Relaxed structures: ZrTi2VSi4

In ZrTi2VSi4, a fraction x of the Zr atoms was replaced by Hf. Every composition used one cell of 16 atoms with 2 of these sites, and the atoms and the lattice relaxed.

HfTi2VSi4 (Pmmm), relaxed in PBEsol (Quantum ESPRESSO):
{"group": "Pmmm", "cell": {"a": 3.585, "b": 4.286, "c": 7.538}, "sites": [["Hf", "1d", 0.5, 0, 0.5], ["Si", "2q", 0, 0, 0.2359], ["Si", "2t", 0.5, 0.5, 0.2391], ["Ti", "1b", 0.5, 0, 0], ["Ti", "1g", 0, 0.5, 0.5], ["V", "1e", 0, 0.5, 0]]}
